Tetragonal NbRhCoGa from first principles

The starting structure is a calculated one from the Alexandria database (agm005185757).

Method
The geometry is from r2SCAN (our DFT code, 500 eV cutoff) under symmetry constraints. Values from PBEsol (our DFT code), the machine-learned potential SevenNet-0 and the hybrid HISS (our DFT code) follow a separate relaxation.

Computing times, on virtual CPUs of a shared AMD EPYC server
Method | k-points | One run
r2SCAN (our DFT code) | 13×13×13 | 81 s on 1 CPU
r2SCAN (VASP) | 13×13×13 | not given
PBEsol (our DFT code) | 13×13×13 | 48 s on 1 CPU
MS-PBEl (VASP) | 13×13×13 | not given
r2SCAN (our DFT code, second run) | 13×13×13 | 53 s on 1 CPU
HISS (our DFT code) | 12×12×12 | 56 s on 8 CPUs
HSE06 (our DFT code) | 12×12×12 | 54 s on 8 CPUs
SevenNet-0 | n/a | under 1 s on 1 CPU
One run is the wall time to compute the 4-atom cell from scratch, at fixed geometry with those k-points, plus any analysis of its bands, orbitals and charges, which differs between methods.

The properties listed below are for a state with no moment on Co. HISS tends to make a metal's bands too wide and its moments too large, so a GGA is often nearer to measurement. HISS is a doubly range-separated hybrid on PBE, with exact exchange only at middle range. The density of states is a broadened average over interpolated bands, and can be 20% or more from the value at the Fermi level itself.

Structure
data_NbRhCoGa
_symmetry_space_group_name_H-M 'I-4m2'
_symmetry_Int_Tables_number 119
_cell_length_a 3.928
_cell_length_b 3.928
_cell_length_c 7.147
_cell_angle_alpha 90
_cell_angle_beta 90
_cell_angle_gamma 90
loop_
_atom_site_label
_atom_site_fract_x
_atom_site_fract_y
_atom_site_fract_z
Co1 0.5 0 0.25
Ga1 0 0 0.5
Nb1 0 0 0
Rh1 0 0.5 0.25

Properties
Property | Method and value
Formation energy (eV/atom) | r2SCAN gives −0.426, PBEsol gives −0.467, SevenNet-0 gives −0.438
Bulk modulus (GPa) | PBEsol gives 228, SevenNet-0 gives 181, HISS gives 236
Density of states within 0.4 eV of E_F (states/eV per atom) | r2SCAN gives 0.55, PBEsol gives 0.59, HISS gives 0.11
Shear modulus (GPa) | PBEsol gives 70, SevenNet-0 gives 27, HISS gives 109

Stability
At 0 K, PBEsol finds no imaginary vibration at the zone centre, though SevenNet-0 finds it unstable, with imaginary vibration in a supercell of 32 atoms (down to 29i cm⁻¹).